Relaxed structures from a DFT study of Sr on Si's site in Si (Fd-3m)

They can include metastable forms and reference structures, such as a clean host or a free molecule. Learned potentials proposed many of the starting structures, and made any amorphous part.

A periodic cell (Si53Sr, charge -2), relaxed in r2SCAN:
54
Lattice="8.1665 -8.1665 0 8.1665 0 8.1665 0 -8.1665 8.1665" pbc="T T T"
Sr 8.854 -7.479 1.839
Si 4.756 -3.414 1.888
Si 6.764 -5.385 2.689
Si 2.783 -1.4 2.689
Si 3.428 -4.738 3.335
Si 8.817 -10.284 3.424
Si 6.046 -7.514 3.424
Si 7.483 -8.848 4.718
Si 4.72 -6.112 4.738
Si 10.216 -6.117 4.728
Si 2.054 -3.445 4.739
Si 7.472 -3.356 4.738
Si 4.811 -0.694 4.736
Si 8.9 -12.984 6.108
Si 6.117 -10.217 6.077
Si 11.586 -10.221 6.086
Si 8.848 -7.486 6.095
Si 3.35 -7.434 6.108
Si 6.11 -4.748 6.087
Si 7.516 -11.585 7.395
Si 10.218 -8.862 7.439
Si 4.749 -8.816 7.394
Si 12.944 -6.161 7.385
Si 7.471 -6.115 7.439
Si 10.172 -3.388 7.385
Si 1.896 -6.27 7.528
Si 4.767 -3.399 7.471
Si 7.643 -0.521 7.529
Si 6.138 -12.961 8.702
Si 11.519 -12.979 8.71
Si 3.377 -10.194 8.703
Si 14.349 -10.15 8.707
Si 8.829 -10.215 8.8
Si 6.118 -7.503 8.8
Si 11.572 -7.471 8.793
Si 8.861 -4.76 8.792
Si 10.223 -11.584 10.121
Si 12.955 -8.851 10.114
Si 4.749 -6.11 10.12
Si 7.481 -3.378 10.116
Si 7.469 -8.864 10.175
Si 10.215 -6.117 10.168
Si 14.301 -12.93 11.498
Si 6.078 -10.255 11.5
Si 11.569 -10.197 11.496
Si 8.843 -7.49 11.524
Si 11.654 -15.61 11.602
Si 8.89 -12.847 11.602
Si 12.933 -11.565 12.849
Si 10.212 -8.848 12.882
Si 7.485 -6.122 12.882
Si 11.583 -12.917 14.239
Si 14.346 -15.703 14.274
Si 8.794 -10.151 14.275

A periodic cell (Si53Sr), relaxed in r2SCAN:
54
Lattice="8.1665 -8.1665 0 8.1665 0 8.1665 0 -8.1665 8.1665" pbc="T T T"
Sr 8.845 -7.469 1.841
Si 4.779 -3.412 2.078
Si 6.876 -5.522 2.429
Si 2.628 -1.267 2.408
Si 8.859 -10.321 3.415
Si 6.004 -7.471 3.418
Si 3.384 -4.786 3.408
Si 7.513 -8.819 4.664
Si 10.179 -6.153 4.66
Si 4.701 -6.13 4.821
Si 2.041 -3.459 4.814
Si 7.489 -3.334 4.829
Si 4.829 -0.676 4.821
Si 6.137 -10.197 6.015
Si 8.858 -13.004 6.134
Si 11.587 -10.223 6.12
Si 3.326 -7.481 6.143
Si 8.847 -7.485 6.079
Si 6.107 -4.748 6.122
Si 7.515 -11.528 7.385
Si 4.803 -8.826 7.392
Si 10.211 -8.846 7.435
Si 7.486 -6.123 7.436
Si 12.895 -6.146 7.386
Si 10.189 -3.441 7.39
Si 1.873 -6.289 7.537
Si 4.761 -3.404 7.505
Si 7.656 -0.511 7.546
Si 11.497 -13.001 8.72
Si 6.08 -12.878 8.653
Si 3.464 -10.268 8.665
Si 14.361 -10.139 8.719
Si 8.839 -10.195 8.803
Si 6.137 -7.496 8.804
Si 11.561 -7.473 8.803
Si 8.858 -4.773 8.804
Si 10.211 -11.582 10.115
Si 12.944 -8.851 10.114
Si 4.751 -6.121 10.114
Si 7.482 -3.388 10.114
Si 7.492 -8.842 10.174
Si 10.206 -6.127 10.172
Si 14.293 -12.931 11.489
Si 11.567 -10.206 11.489
Si 8.849 -7.485 11.543
Si 11.688 -15.673 11.582
Si 8.825 -12.809 11.588
Si 6.15 -10.185 11.578
Si 12.93 -11.569 12.831
Si 10.22 -8.858 12.878
Si 7.476 -6.112 12.875
Si 11.557 -12.943 14.177
Si 14.372 -15.658 14.307
Si 8.844 -10.129 14.313

A periodic cell (Si53Sr, atomic moments summing to 0.8 μB), relaxed in r2SCAN:
54
Lattice="8.1665 -8.1665 0 8.1665 0 8.1665 0 -8.1665 8.1665" pbc="T T T"
Sr 8.84 -7.485 1.81
Si 4.768 -3.414 1.967
Si 6.848 -5.48 2.573
Si 2.682 -1.31 2.568
Si 8.826 -10.306 3.433
Si 6.022 -7.504 3.435
Si 3.405 -4.763 3.357
Si 7.494 -8.837 4.723
Si 10.201 -6.13 4.722
Si 4.703 -6.112 4.781
Si 2.055 -3.461 4.777
Si 7.472 -3.344 4.774
Si 4.819 -0.695 4.766
Si 8.865 -12.995 6.115
Si 6.116 -10.217 6.063
Si 11.583 -10.219 6.101
Si 3.338 -7.47 6.118
Si 8.848 -7.484 6.099
Si 6.112 -4.749 6.104
Si 7.52 -11.56 7.401
Si 10.216 -8.853 7.441
Si 4.772 -8.817 7.403
Si 12.923 -6.159 7.394
Si 7.48 -6.117 7.442
Si 10.178 -3.409 7.398
Si 1.894 -6.272 7.502
Si 4.766 -3.398 7.482
Si 7.631 -0.532 7.493
Si 11.51 -12.988 8.721
Si 6.106 -12.917 8.694
Si 3.428 -10.237 8.702
Si 14.354 -10.144 8.723
Si 8.839 -10.206 8.802
Si 6.127 -7.495 8.802
Si 11.568 -7.475 8.8
Si 8.856 -4.763 8.8
Si 10.222 -11.578 10.116
Si 12.947 -8.85 10.117
Si 4.755 -6.111 10.114
Si 7.481 -3.385 10.116
Si 7.486 -8.847 10.164
Si 10.207 -6.124 10.162
Si 14.296 -12.927 11.493
Si 6.119 -10.216 11.517
Si 11.572 -10.203 11.494
Si 8.847 -7.486 11.527
Si 11.671 -15.622 11.594
Si 8.875 -12.828 11.597
Si 12.932 -11.567 12.841
Si 10.217 -8.854 12.868
Si 7.479 -6.116 12.866
Si 11.58 -12.919 14.225
Si 14.353 -15.67 14.275
Si 8.832 -10.144 14.28

A periodic cell (Si53Sr, charge +2), relaxed in r2SCAN:
54
Lattice="8.1665 -8.1665 0 8.1665 0 8.1665 0 -8.1665 8.1665" pbc="T T T"
Sr 8.86 -7.475 1.831
Si 4.771 -3.389 2.098
Si 6.912 -5.551 2.465
Si 2.62 -1.253 2.465
Si 8.856 -10.308 3.449
Si 6.025 -7.479 3.448
Si 3.384 -4.78 3.407
Si 7.518 -8.816 4.734
Si 10.187 -6.147 4.719
Si 4.717 -6.089 4.824
Si 2.076 -3.451 4.828
Si 7.47 -3.332 4.821
Si 4.833 -0.695 4.822
Si 8.815 -12.98 6.117
Si 6.128 -10.206 6.054
Si 11.596 -10.21 6.149
Si 3.354 -7.516 6.114
Si 8.855 -7.477 6.12
Si 6.122 -4.737 6.147
Si 7.518 -11.522 7.425
Si 4.811 -8.816 7.423
Si 1.905 -6.263 7.423
Si 12.899 -6.132 7.424
Si 10.198 -3.433 7.422
Si 7.63 -0.534 7.408
Si 10.22 -8.838 7.461
Si 7.493 -6.112 7.461
Si 4.778 -3.389 7.525
Si 6.074 -12.859 8.708
Si 3.469 -10.256 8.705
Si 11.495 -13.005 8.768
Si 8.849 -10.188 8.818
Si 14.385 -10.112 8.775
Si 6.145 -7.485 8.818
Si 11.568 -7.467 8.819
Si 8.864 -4.764 8.819
Si 10.208 -11.571 10.131
Si 12.946 -8.828 10.138
Si 4.763 -6.124 10.132
Si 7.504 -3.384 10.137
Si 7.504 -8.829 10.173
Si 10.211 -6.12 10.176
Si 14.286 -12.909 11.492
Si 11.589 -10.215 11.492
Si 8.857 -7.475 11.535
Si 11.686 -15.653 11.602
Si 8.848 -12.817 11.603
Si 6.164 -10.167 11.568
Si 10.24 -8.854 12.84
Si 7.478 -6.094 12.841
Si 12.935 -11.564 12.854
Si 11.574 -12.924 14.213
Si 14.356 -15.593 14.279
Si 8.906 -10.141 14.278

A periodic cell (Si53Sr, charge +2, atomic moments summing to 0.8 μB), relaxed in r2SCAN:
54
Lattice="8.1665 -8.1665 0 8.1665 0 8.1665 0 -8.1665 8.1665" pbc="T T T"
Sr 7.861 -7.639 0.54
Si 2.115 -0.698 2.031
Si 4.789 -3.391 2.074
Si 7.235 -5.632 2.552
Si 8.877 -10.192 3.369
Si 3.411 -4.767 3.395
Si 6.137 -7.488 3.459
Si 2.037 -3.418 4.744
Si 4.646 -0.665 4.686
Si 7.552 -8.837 4.765
Si 4.76 -6.102 4.774
Si 10.24 -6.08 4.825
Si 7.384 -3.217 4.945
Si 8.874 -12.961 6.136
Si 6.2 -10.204 6.128
Si 11.542 -10.222 6.113
Si 8.872 -7.463 6.139
Si 3.458 -7.495 6.16
Si 6.102 -4.776 6.177
Si 6.991 -1.438 6.756
Si 7.564 -11.554 7.488
Si 4.841 -8.85 7.482
Si 10.227 -8.841 7.477
Si 13.03 -6.19 7.512
Si 2.119 -6.115 7.461
Si 7.51 -6.121 7.495
Si 4.649 -3.481 7.494
Si 10.341 -3.453 7.538
Si 6.172 -12.882 8.847
Si 14.24 -10.352 8.813
Si 11.595 -7.494 8.837
Si 8.887 -4.769 8.837
Si 11.52 -12.97 8.92
Si 3.48 -10.181 8.852
Si 8.879 -10.18 8.867
Si 6.148 -7.467 8.86
Si 10.236 -11.506 10.24
Si 7.51 -8.827 10.204
Si 12.995 -8.829 10.157
Si 4.791 -6.115 10.224
Si 10.245 -6.127 10.189
Si 7.528 -3.418 10.19
Si 11.505 -15.582 11.531
Si 8.89 -7.486 11.55
Si 14.336 -12.933 11.57
Si 11.676 -10.195 11.571
Si 6.112 -10.137 11.566
Si 8.935 -12.728 11.767
Si 13.015 -11.564 12.938
Si 10.315 -8.797 12.873
Si 7.533 -6.145 12.91
Si 14.263 -15.719 14.149
Si 11.698 -12.947 14.315
Si 9.131 -10.162 14.345

A periodic cell (Si53Sr, charge -1, atomic moments summing to 0.4 μB), relaxed in r2SCAN:
54
Lattice="8.1665 -8.1665 0 8.1665 0 8.1665 0 -8.1665 8.1665" pbc="T T T"
Sr 8.855 -7.478 1.841
Si 4.763 -3.406 1.968
Si 6.825 -5.458 2.58
Si 2.711 -1.337 2.58
Si 8.832 -10.303 3.433
Si 6.028 -7.502 3.433
Si 3.412 -4.755 3.366
Si 7.495 -8.839 4.706
Si 10.203 -6.13 4.709
Si 4.712 -6.118 4.777
Si 2.05 -3.454 4.779
Si 7.479 -3.346 4.783
Si 4.82 -0.686 4.781
Si 8.88 -12.993 6.123
Si 6.122 -10.211 6.059
Si 11.584 -10.221 6.107
Si 3.34 -7.454 6.123
Si 8.848 -7.485 6.093
Si 6.111 -4.751 6.107
Si 7.516 -11.56 7.397
Si 10.214 -8.853 7.444
Si 4.772 -8.818 7.398
Si 12.927 -6.156 7.393
Si 7.48 -6.119 7.444
Si 10.177 -3.407 7.393
Si 1.886 -6.279 7.528
Si 4.764 -3.403 7.486
Si 7.65 -0.517 7.542
Si 11.508 -12.99 8.716
Si 6.12 -12.929 8.69
Si 3.406 -10.214 8.691
Si 14.355 -10.146 8.715
Si 8.836 -10.209 8.807
Si 6.124 -7.498 8.807
Si 11.571 -7.474 8.803
Si 8.859 -4.762 8.804
Si 10.22 -11.586 10.124
Si 12.952 -8.854 10.12
Si 4.748 -6.112 10.123
Si 7.48 -3.381 10.121
Si 7.479 -8.855 10.175
Si 10.212 -6.121 10.171
Si 14.299 -12.931 11.499
Si 6.108 -10.224 11.535
Si 11.568 -10.201 11.5
Si 8.846 -7.487 11.532
Si 11.672 -15.632 11.606
Si 8.866 -12.83 11.607
Si 12.932 -11.568 12.846
Si 10.214 -8.851 12.883
Si 7.482 -6.119 12.883
Si 11.575 -12.925 14.224
Si 14.36 -15.686 14.294
Si 8.814 -10.139 14.294

A periodic cell (Si53Sr, charge +1, atomic moments summing to 0.4 μB), relaxed in r2SCAN:
54
Lattice="8.1665 -8.1665 0 8.1665 0 8.1665 0 -8.1665 8.1665" pbc="T T T"
Sr 8.839 -7.478 1.836
Si 4.777 -3.41 2.088
Si 6.888 -5.536 2.433
Si 2.617 -1.261 2.418
Si 8.858 -10.32 3.427
Si 6.006 -7.471 3.429
Si 3.38 -4.788 3.404
Si 7.513 -8.818 4.69
Si 10.178 -6.154 4.682
Si 4.7 -6.115 4.823
Si 2.055 -3.461 4.817
Si 7.478 -3.335 4.824
Si 4.827 -0.689 4.816
Si 6.13 -10.204 6.024
Si 8.831 -12.997 6.119
Si 11.587 -10.221 6.127
Si 3.335 -7.506 6.126
Si 8.847 -7.484 6.093
Si 6.11 -4.747 6.13
Si 7.513 -11.526 7.396
Si 4.805 -8.828 7.402
Si 10.212 -8.845 7.441
Si 7.486 -6.122 7.443
Si 12.891 -6.144 7.396
Si 10.192 -3.443 7.401
Si 1.879 -6.286 7.476
Si 4.765 -3.4 7.509
Si 7.642 -0.523 7.47
Si 11.491 -13.008 8.742
Si 6.072 -12.871 8.667
Si 3.472 -10.276 8.678
Si 14.369 -10.129 8.745
Si 8.84 -10.194 8.804
Si 6.139 -7.496 8.805
Si 11.56 -7.473 8.805
Si 8.858 -4.774 8.806
Si 10.203 -11.58 10.118
Si 12.942 -8.84 10.122
Si 4.753 -6.129 10.117
Si 7.492 -3.39 10.12
Si 7.494 -8.84 10.17
Si 10.206 -6.127 10.17
Si 14.286 -12.924 11.482
Si 11.575 -10.214 11.483
Si 8.85 -7.484 11.535
Si 11.682 -15.67 11.585
Si 8.828 -12.814 11.59
Si 6.155 -10.18 11.57
Si 12.93 -11.569 12.834
Si 10.228 -8.861 12.853
Si 7.472 -6.106 12.85
Si 11.562 -12.937 14.185
Si 14.36 -15.628 14.284
Si 8.875 -10.139 14.291

A periodic cell (Si53Sr, charge +2), relaxed in r2SCAN:
54
Lattice="8.1665 -8.1665 0 8.1665 0 8.1665 0 -8.1665 8.1665" pbc="T T T"
Sr 7.976 -7.923 0.838
Si 4.8 -3.383 2.072
Si 2.354 -0.823 2.249
Si 7.223 -5.647 2.516
Si 8.85 -10.197 3.377
Si 3.407 -4.753 3.38
Si 6.087 -7.477 3.459
Si 7.533 -8.813 4.752
Si 4.727 -6.104 4.783
Si 10.256 -6.079 4.826
Si 2.039 -3.425 4.751
Si 4.768 -0.677 4.764
Si 7.436 -3.276 4.867
Si 6.186 -10.189 6.113
Si 11.547 -10.21 6.103
Si 8.874 -7.457 6.125
Si 6.104 -4.76 6.136
Si 8.889 -12.968 6.153
Si 3.4 -7.455 6.167
Si 6.955 -1.35 6.786
Si 7.562 -11.54 7.467
Si 4.836 -8.806 7.452
Si 10.226 -8.832 7.468
Si 1.951 -6.258 7.547
Si 7.504 -6.103 7.466
Si 13.008 -6.139 7.518
Si 4.623 -3.512 7.472
Si 10.297 -3.416 7.517
Si 6.181 -12.867 8.832
Si 14.172 -10.352 8.784
Si 3.498 -10.177 8.807
Si 6.16 -7.456 8.843
Si 11.586 -7.475 8.828
Si 8.879 -4.758 8.82
Si 11.465 -13.029 8.853
Si 8.882 -10.179 8.851
Si 10.248 -11.527 10.197
Si 7.523 -8.813 10.184
Si 12.958 -8.829 10.16
Si 4.804 -6.086 10.183
Si 10.233 -6.111 10.18
Si 7.512 -3.394 10.15
Si 8.883 -7.471 11.543
Si 11.619 -15.543 11.596
Si 14.332 -12.903 11.552
Si 11.635 -10.194 11.565
Si 6.155 -10.141 11.556
Si 8.96 -12.794 11.686
Si 12.998 -11.545 12.921
Si 10.29 -8.79 12.88
Si 7.546 -6.097 12.891
Si 14.33 -15.617 14.229
Si 11.678 -12.909 14.315
Si 9.051 -10.17 14.301

A periodic cell (Si53Sr, charge +2), relaxed in r2SCAN:
54
Lattice="8.1665 -8.1665 0 8.1665 0 8.1665 0 -8.1665 8.1665" pbc="T T T"
Sr 8.2 -8.066 0.96
Si 4.803 -3.394 2.054
Si 7.201 -5.686 2.423
Si 2.466 -0.957 2.367
Si 8.855 -10.251 3.405
Si 6.089 -7.495 3.423
Si 3.416 -4.769 3.367
Si 7.529 -8.825 4.731
Si 4.729 -6.127 4.766
Si 10.251 -6.107 4.788
Si 2.058 -3.45 4.757
Si 7.477 -3.353 4.786
Si 4.825 -0.704 4.779
Si 8.893 -12.973 6.141
Si 6.166 -10.193 6.088
Si 11.572 -10.227 6.095
Si 3.378 -7.462 6.146
Si 8.877 -7.475 6.103
Si 6.123 -4.777 6.099
Si 6.951 -1.259 6.83
Si 7.553 -11.538 7.433
Si 4.819 -8.807 7.432
Si 10.234 -8.845 7.443
Si 7.507 -6.12 7.443
Si 1.92 -6.268 7.53
Si 12.966 -6.118 7.489
Si 4.659 -3.523 7.452
Si 10.253 -3.405 7.49
Si 11.474 -13.044 8.81
Si 6.168 -12.872 8.782
Si 14.178 -10.343 8.782
Si 3.49 -10.196 8.781
Si 8.882 -10.19 8.82
Si 6.162 -7.472 8.82
Si 11.582 -7.481 8.806
Si 8.873 -4.773 8.805
Si 12.945 -8.84 10.142
Si 7.513 -3.41 10.14
Si 10.252 -11.546 10.153
Si 7.528 -8.825 10.16
Si 4.805 -6.102 10.153
Si 10.235 -6.12 10.165
Si 14.317 -12.911 11.536
Si 6.181 -10.169 11.535
Si 11.612 -10.205 11.538
Si 8.878 -7.476 11.524
Si 11.658 -15.566 11.594
Si 8.963 -12.856 11.604
Si 12.975 -11.549 12.897
Si 10.27 -8.805 12.864
Si 7.549 -6.087 12.865
Si 14.341 -15.563 14.244
Si 11.634 -12.901 14.284
Si 8.983 -10.186 14.255

A periodic cell (Si53Sr, charge -1, atomic moments summing to 0.4 μB), relaxed in r2SCAN:
54
Lattice="8.1665 -8.1665 0 8.1665 0 8.1665 0 -8.1665 8.1665" pbc="T T T"
Sr 8.729 -7.368 1.8
Si 4.878 -3.549 1.988
Si 2.56 -1.219 2.372
Si 6.735 -5.381 2.654
Si 8.829 -10.312 3.381
Si 6.01 -7.504 3.434
Si 3.406 -4.796 3.359
Si 7.497 -8.86 4.677
Si 10.204 -6.165 4.684
Si 2.043 -3.461 4.729
Si 4.807 -0.71 4.737
Si 4.68 -6.155 4.8
Si 7.483 -3.349 4.807
Si 6.131 -10.241 6.031
Si 8.894 -13.016 6.078
Si 11.576 -10.242 6.071
Si 3.332 -7.508 6.139
Si 8.848 -7.514 6.072
Si 6.101 -4.775 6.099
Si 7.533 -11.592 7.359
Si 4.775 -8.876 7.398
Si 10.214 -8.88 7.424
Si 12.933 -6.202 7.356
Si 7.479 -6.149 7.425
Si 10.209 -3.445 7.394
Si 1.879 -6.296 7.509
Si 4.752 -3.421 7.466
Si 7.638 -0.538 7.519
Si 6.183 -13.018 8.635
Si 11.5 -13.011 8.699
Si 3.506 -10.344 8.721
Si 14.344 -10.167 8.698
Si 8.837 -10.241 8.787
Si 6.128 -7.533 8.787
Si 11.573 -7.501 8.783
Si 8.862 -4.796 8.783
Si 10.212 -11.614 10.117
Si 12.951 -8.871 10.113
Si 4.747 -6.141 10.092
Si 7.475 -3.411 10.09
Si 7.484 -8.884 10.158
Si 10.211 -6.153 10.155
Si 14.297 -12.961 11.466
Si 6.123 -10.251 11.528
Si 11.57 -10.231 11.488
Si 8.849 -7.52 11.517
Si 11.657 -15.666 11.557
Si 8.852 -12.839 11.617
Si 12.938 -11.601 12.825
Si 10.215 -8.883 12.873
Si 7.482 -6.144 12.853
Si 14.357 -15.724 14.246
Si 11.581 -12.964 14.198
Si 8.84 -10.164 14.312

A periodic cell (Si127Sr), relaxed in r2SCAN:
128
Lattice="10.8887 -10.8887 0 10.8887 0 10.8887 0 -10.8887 10.8887" pbc="T T T"
Sr 11.565 -10.194 1.77
Si 7.504 -6.142 2.067
Si 4.757 -3.394 2.066
Si 9.606 -8.243 2.501
Si 2.63 -1.267 2.484
Si 6.122 -7.496 3.426
Si 3.395 -4.768 3.424
Si 11.576 -13.026 3.459
Si 8.746 -10.2 3.462
Si 10.23 -11.547 4.75
Si 12.909 -8.869 4.747
Si 7.433 -8.845 4.847
Si 4.765 -6.125 4.774
Si 10.206 -6.069 4.849
Si 2.045 -3.453 4.843
Si 7.489 -3.401 4.774
Si 4.818 -0.683 4.846
Si 8.852 -12.927 6.101
Si 11.57 -10.208 6.142
Si 3.403 -7.488 6.139
Si 6.127 -4.763 6.139
Si 11.562 -15.688 6.178
Si 14.296 -12.934 6.159
Si 6.088 -10.218 6.182
Si 8.843 -7.482 6.16
Si 10.207 -14.277 7.483
Si 7.5 -11.573 7.484
Si 12.931 -11.568 7.502
Si 4.738 -8.85 7.521
Si 10.21 -8.848 7.503
Si 15.64 -8.844 7.484
Si 2.041 -6.15 7.518
Si 7.482 -6.12 7.513
Si 12.934 -6.14 7.484
Si 4.77 -3.407 7.512
Si 10.211 -3.374 7.523
Si 7.515 -0.68 7.521
Si 8.84 -15.638 8.839
Si 6.141 -12.941 8.842
Si 11.608 -18.42 8.877
Si 14.296 -15.665 8.866
Si 11.567 -12.93 8.859
Si 17.027 -12.934 8.866
Si 3.358 -10.172 8.88
Si 8.849 -10.212 8.859
Si 14.293 -10.205 8.86
Si 6.113 -7.483 8.867
Si 11.573 -7.486 8.861
Si 8.844 -4.751 8.867
Si 10.248 -16.986 10.16
Si 7.485 -14.296 10.224
Si 12.935 -14.291 10.212
Si 10.21 -11.569 10.219
Si 15.656 -11.571 10.212
Si 4.793 -11.534 10.162
Si 18.351 -8.883 10.161
Si 7.487 -8.845 10.212
Si 12.931 -8.848 10.218
Si 4.765 -6.125 10.241
Si 10.207 -6.123 10.213
Si 15.658 -6.123 10.223
Si 7.486 -3.404 10.242
Si 12.897 -3.43 10.162
Si 1.957 -8.932 10.28
Si 10.297 -0.593 10.287
Si 8.796 -18.32 11.426
Si 3.464 -12.99 11.43
Si 14.259 -18.408 11.508
Si 19.769 -12.898 11.508
Si 6.128 -15.656 11.603
Si 17.014 -15.653 11.577
Si 11.565 -15.644 11.576
Si 8.847 -12.933 11.581
Si 14.293 -12.93 11.577
Si 6.135 -10.214 11.576
Si 11.57 -10.209 11.584
Si 17.007 -10.202 11.576
Si 8.849 -7.486 11.577
Si 14.294 -7.485 11.581
Si 11.577 -4.772 11.576
Si 12.943 -17.017 12.899
Si 10.21 -14.287 12.941
Si 15.655 -14.291 12.935
Si 7.492 -11.57 12.941
Si 12.933 -11.572 12.938
Si 18.379 -11.58 12.899
Si 4.762 -8.835 12.898
Si 10.208 -8.846 12.938
Si 15.65 -8.847 12.941
Si 7.487 -6.124 12.935
Si 12.932 -6.13 12.941
Si 10.197 -3.399 12.899
Si 14.393 -21.105 14.348
Si 17.012 -18.384 14.292
Si 14.283 -15.655 14.293
Si 19.747 -15.65 14.292
Si 8.858 -15.648 14.314
Si 6.13 -12.921 14.313
Si 11.57 -12.928 14.306
Si 17.018 -12.92 14.293
Si 8.851 -10.209 14.305
Si 14.29 -10.208 14.305
Si 11.572 -7.489 14.305
Si 11.562 -18.272 14.352
Si 15.654 -17.013 15.641
Si 18.375 -14.293 15.64
Si 12.931 -14.291 15.662
Si 10.212 -11.566 15.666
Si 15.652 -11.568 15.662
Si 7.488 -8.848 15.661
Si 12.93 -8.849 15.666
Si 10.211 -6.126 15.661
Si 14.287 -18.38 16.989
Si 19.744 -18.382 17.023
Si 17.015 -15.653 17.013
Si 8.851 -12.928 17.028
Si 14.286 -12.924 17.024
Si 11.571 -10.208 17.033
Si 17.052 -21.089 17.07
Si 11.579 -15.615 17.072
Si 18.377 -17.015 18.369
Si 15.653 -14.292 18.37
Si 12.931 -11.568 18.396
Si 10.211 -8.849 18.395
Si 17 -18.367 19.728
Si 14.302 -15.67 19.729
Si 19.784 -21.136 19.768
Si 11.534 -12.883 19.77

A periodic cell (Si127Sr, charge +2), relaxed in r2SCAN:
128
Lattice="10.8887 -10.8887 0 10.8887 0 10.8887 0 -10.8887 10.8887" pbc="T T T"
Sr 11.568 -10.213 1.814
Si 7.465 -6.102 2.087
Si 4.785 -3.421 2.088
Si 9.624 -8.269 2.492
Si 2.624 -1.266 2.494
Si 6.108 -7.487 3.43
Si 3.402 -4.781 3.431
Si 11.586 -13.035 3.485
Si 8.742 -10.193 3.484
Si 10.233 -11.545 4.777
Si 12.906 -8.872 4.77
Si 4.761 -6.128 4.793
Si 7.494 -3.395 4.793
Si 7.422 -8.818 4.861
Si 10.18 -6.06 4.858
Si 2.071 -3.467 4.863
Si 4.83 -0.708 4.859
Si 8.843 -12.935 6.106
Si 3.393 -7.497 6.137
Si 6.128 -4.761 6.149
Si 11.55 -15.694 6.179
Si 14.307 -12.943 6.185
Si 6.085 -10.227 6.178
Si 11.571 -10.207 6.168
Si 8.835 -7.471 6.184
Si 10.205 -14.281 7.484
Si 7.497 -11.573 7.483
Si 12.937 -11.573 7.516
Si 4.742 -8.843 7.509
Si 10.204 -8.841 7.515
Si 15.641 -8.842 7.482
Si 2.047 -6.148 7.51
Si 7.471 -6.106 7.537
Si 12.935 -6.136 7.481
Si 4.783 -3.418 7.538
Si 10.206 -3.378 7.509
Si 7.51 -0.682 7.509
Si 11.542 -18.395 8.835
Si 8.834 -15.642 8.836
Si 6.137 -12.945 8.836
Si 3.384 -10.235 8.834
Si 14.287 -15.675 8.875
Si 11.559 -12.931 8.859
Si 17.039 -12.921 8.874
Si 8.847 -10.219 8.859
Si 14.293 -10.196 8.859
Si 6.103 -7.491 8.874
Si 11.582 -7.484 8.859
Si 8.857 -4.739 8.874
Si 1.935 -8.955 10.132
Si 10.296 -0.592 10.111
Si 10.227 -16.978 10.182
Si 7.484 -14.294 10.216
Si 12.932 -14.288 10.208
Si 10.209 -11.569 10.223
Si 15.651 -11.568 10.209
Si 4.802 -11.55 10.181
Si 18.337 -8.86 10.183
Si 7.49 -8.846 10.207
Si 12.933 -8.844 10.223
Si 4.738 -6.152 10.243
Si 10.21 -6.126 10.208
Si 15.656 -6.12 10.216
Si 7.518 -3.371 10.241
Si 12.918 -3.44 10.182
Si 14.206 -18.461 11.546
Si 8.766 -18.291 11.462
Si 3.486 -13.01 11.46
Si 6.125 -15.651 11.579
Si 17.016 -15.651 11.576
Si 11.56 -15.634 11.573
Si 8.842 -12.935 11.575
Si 14.289 -12.926 11.57
Si 19.822 -12.844 11.553
Si 6.144 -10.217 11.573
Si 11.571 -10.207 11.58
Si 16.997 -10.198 11.574
Si 8.852 -7.488 11.569
Si 14.298 -7.479 11.576
Si 11.58 -4.78 11.574
Si 12.918 -17.015 12.904
Si 10.204 -14.283 12.94
Si 15.652 -14.288 12.921
Si 7.496 -11.573 12.939
Si 12.933 -11.569 12.932
Si 18.375 -11.555 12.91
Si 4.764 -8.86 12.905
Si 10.209 -8.845 12.933
Si 15.647 -8.84 12.941
Si 7.49 -6.126 12.921
Si 12.938 -6.13 12.941
Si 10.223 -3.402 12.909
Si 17.007 -18.376 14.28
Si 14.29 -15.66 14.279
Si 8.85 -15.631 14.317
Si 19.739 -15.645 14.282
Si 6.146 -12.926 14.318
Si 11.571 -12.928 14.294
Si 17.021 -12.928 14.283
Si 8.85 -10.206 14.294
Si 14.291 -10.207 14.295
Si 11.57 -7.486 14.295
Si 14.397 -21.115 14.366
Si 11.553 -18.271 14.365
Si 15.655 -17.012 15.633
Si 12.93 -14.298 15.639
Si 18.373 -14.293 15.635
Si 10.212 -11.565 15.649
Si 15.662 -11.565 15.641
Si 7.48 -8.848 15.639
Si 12.932 -8.846 15.65
Si 10.212 -6.115 15.641
Si 14.295 -18.371 16.991
Si 19.72 -18.356 16.982
Si 17.013 -15.653 17.004
Si 8.863 -12.914 17.026
Si 14.31 -12.946 16.982
Si 11.572 -10.206 17.003
Si 17.055 -21.074 17.065
Si 11.592 -15.611 17.063
Si 12.954 -11.583 18.324
Si 10.194 -8.824 18.325
Si 18.371 -17.01 18.362
Si 15.656 -14.295 18.362
Si 19.756 -21.057 19.718
Si 17 -18.359 19.724
Si 14.306 -15.666 19.722
Si 11.61 -12.909 19.718
